Relaxed structures: InBPAs

One point defect at a time was put into InBPAs: In-on-P antisite; P-on-As antisite; In vacancy. The perfect cell has 32 atoms. Its lattice was held, and the atoms relaxed.

A neutral In-on-P antisite in InBPAs (Pmm2), 32-atom cell, relaxed in r2SCAN (doubtful: the result may have an error that comes from the set-up or the analysis):
{"group": "Fmm2", "cell": {"a": 14.509, "b": 14.822, "c": 11.338}, "sites": [["As", "16e", 0.126, 0.1257, 0.7117], ["As", "16e", 0.1307, 0.1269, 0.2272], ["B", "8d", 0.1219, 0, 0.6116], ["B", "8d", 0.1464, 0, 0.1332], ["B", "16e", 0.1265, 0.2471, 0.1196], ["In", "4a", 0, 0, 0.0672], ["In", "8c", 0, 0.107, 0.8642], ["In", "8c", 0, 0.1321, 0.38], ["In", "16e", 0.2438, 0.1263, 0.8832], ["P", "4a", 0, 0, 0.5211], ["P", "8b", 0.25, 0.25, 0.0298], ["P", "8c", 0, 0.236, 0.0249], ["P", "8d", 0.2446, 0, 0.5287]]}

A neutral In-on-P antisite in InBPAs (Pmm2), 32-atom cell, relaxed in PBEsol (doubtful: the result may have an error that comes from the set-up or the analysis):
{"group": "Fmm2", "cell": {"a": 14.341, "b": 14.757, "c": 11.308}, "sites": [["As", "16e", 0.1254, 0.1254, 0.7096], ["As", "16e", 0.1315, 0.127, 0.226], ["B", "8d", 0.1209, 0, 0.6113], ["B", "8d", 0.1474, 0, 0.1347], ["B", "16e", 0.126, 0.2472, 0.119], ["In", "4a", 0, 0, 0.0685], ["In", "8c", 0, 0.107, 0.8669], ["In", "8c", 0, 0.1321, 0.38], ["In", "16e", 0.2423, 0.1263, 0.8839], ["P", "4a", 0, 0, 0.5206], ["P", "8b", 0.25, 0.25, 0.0306], ["P", "8c", 0, 0.2369, 0.0259], ["P", "8d", 0.2443, 0, 0.5292]]}

A neutral P-on-As antisite in InBPAs (Pmm2), 32-atom cell, relaxed in r2SCAN (doubtful: the result may have an error that comes from the set-up or the analysis):
{"group": "Fmm2", "cell": {"a": 14.509, "b": 14.822, "c": 11.338}, "sites": [["As", "4a", 0, 0, 0.9703], ["As", "8b", 0.25, 0.25, 0.4705], ["As", "8c", 0, 0.248, 0.4711], ["As", "8d", 0.2491, 0, 0.4709], ["B", "8c", 0, 0.1194, 0.3742], ["B", "8c", 0, 0.126, 0.87], ["B", "16e", 0.2499, 0.1244, 0.3705], ["In", "8d", 0.1214, 0, 0.627], ["In", "8d", 0.1256, 0, 0.1299], ["In", "16e", 0.1248, 0.2492, 0.131], ["P", "4a", 0, 0, 0.4687], ["P", "16e", 0.1245, 0.1247, 0.7775], ["P", "16e", 0.1249, 0.124, 0.2794]]}

A neutral P-on-As antisite in InBPAs (Pmm2), 32-atom cell, relaxed in PBEsol (doubtful: the result may have an error that comes from the set-up or the analysis):
{"group": "Fmm2", "cell": {"a": 14.341, "b": 14.757, "c": 11.308}, "sites": [["As", "4a", 0, 0, 0.9687], ["As", "8b", 0.25, 0.25, 0.4688], ["As", "8c", 0, 0.2478, 0.4698], ["As", "8d", 0.249, 0, 0.4699], ["B", "8c", 0, 0.1191, 0.374], ["B", "8c", 0, 0.1262, 0.8699], ["B", "16e", 0.2499, 0.1243, 0.3702], ["In", "8d", 0.121, 0, 0.6277], ["In", "8d", 0.1254, 0, 0.1304], ["In", "16e", 0.1249, 0.2493, 0.1317], ["P", "4a", 0, 0, 0.4672], ["P", "16e", 0.1246, 0.1246, 0.7785], ["P", "16e", 0.1248, 0.1239, 0.2803]]}

A neutral In vacancy in InBPAs (Pmm2), 32-atom cell, relaxed in r2SCAN:
{"group": "Fmm2", "cell": {"a": 14.509, "b": 14.822, "c": 11.338}, "sites": [["As", "8d", 0.0929, 0, 0.5885], ["As", "8d", 0.1377, 0, 0.1051], ["As", "16e", 0.1232, 0.2474, 0.5952], ["B", "16e", 0.1199, 0.1254, 0.4894], ["B", "16e", 0.124, 0.1231, 0.0001], ["In", "4a", 0, 0, 0.2522], ["In", "8b", 0.25, 0.25, 0.2563], ["In", "8c", 0, 0.2281, 0.7589], ["In", "8d", 0.2236, 0, 0.7568], ["P", "8c", 0, 0.1034, 0.9099], ["P", "8c", 0, 0.1332, 0.3912], ["P", "16e", 0.2485, 0.124, 0.905]]}

A neutral In vacancy in InBPAs (Pmm2), 32-atom cell, relaxed in PBEsol:
{"group": "Fmm2", "cell": {"a": 14.341, "b": 14.757, "c": 11.308}, "sites": [["As", "8d", 0.0929, 0, 0.5872], ["As", "8d", 0.1386, 0, 0.1044], ["As", "16e", 0.1227, 0.2476, 0.5937], ["B", "16e", 0.1207, 0.1252, 0.489], ["B", "16e", 0.1241, 0.1229, 0], ["In", "4a", 0, 0, 0.2524], ["In", "8b", 0.25, 0.25, 0.2569], ["In", "8c", 0, 0.227, 0.7607], ["In", "8d", 0.2221, 0, 0.7573], ["P", "8c", 0, 0.1011, 0.9105], ["P", "8c", 0, 0.1331, 0.3917], ["P", "16e", 0.2484, 0.124, 0.9059]]}
